Relaxed structures: VMoN2

The amount of Fe in VMoN2 was varied, by putting it in place of one V atom (site 1 of 2) in cells of 32 and 16 atoms. In each cell the atoms and the lattice relaxed.

VMoN2 (P3m1), relaxed in PBEsol (VASP):
{"group": "P3m1", "cell": {"a": 2.782, "c": 10.908}, "sites": [["Mo", "1a", 0, 0, 0.4932], ["Mo", "1a", 0, 0, 0.7561], ["N", "1b", "1/3", "2/3", 0.1257], ["N", "1b", "1/3", "2/3", 0.3616], ["N", "1c", "2/3", "1/3", 0.6304], ["N", "1c", "2/3", "1/3", 0.8839], ["V", "1a", 0, 0, 0.0054], ["V", "1a", 0, 0, 0.2437]]}

Fe substituting for V (site 1 of 2) in VMoN2 (P3m1), 12.5% Fe, spin-polarized, relaxed in PBEsol (VASP):
{"group": "P3m1", "cell": {"a": 5.567, "c": 10.893}, "sites": [["Fe", "1a", 0, 0, 0.2405], ["Mo", "1a", 0, 0, 0.4894], ["Mo", "1a", 0, 0, 0.756], ["Mo", "3d", 0.5001, 0.0003, 0.7566], ["Mo", "3d", 0.5021, 0.0043, 0.4934], ["N", "1b", "1/3", "2/3", 0.6304], ["N", "1b", "1/3", "2/3", 0.8837], ["N", "1c", "2/3", "1/3", 0.1262], ["N", "1c", "2/3", "1/3", 0.3598], ["N", "3d", 0.1697, 0.3394, 0.3644], ["N", "3d", 0.1709, 0.3417, 0.1231], ["N", "3d", 0.3326, 0.1663, 0.8838], ["N", "3d", 0.3331, 0.1665, 0.6314], ["V", "1a", 0, 0, 0.0078], ["V", "3d", 0.0021, 0.5011, 0.2435], ["V", "3d", 0.0057, 0.5029, 0.0059]]}

Fe substituting for V (site 1 of 2) in VMoN2 (P3m1), 25% Fe, spin-polarized, relaxed in PBEsol (VASP):
16
Lattice="2.7921 0 0 -1.396 2.418 0 0 0 21.7553" pbc="T T T"
V 0 0 0.102
N 0 1.612 1.26
Fe 0 0 2.64
N 0 1.612 4.006
Mo 0 0 5.35
N 1.396 0.806 6.871
Mo 0 0 8.222
N 1.396 0.806 9.616
V 0 0 10.935
N 0 1.612 12.245
V 0 0 13.531
N 0 1.612 14.815
Mo 0 0 16.245
N 1.396 0.806 17.739
Mo 0 0 19.111
N 1.396 0.806 20.476
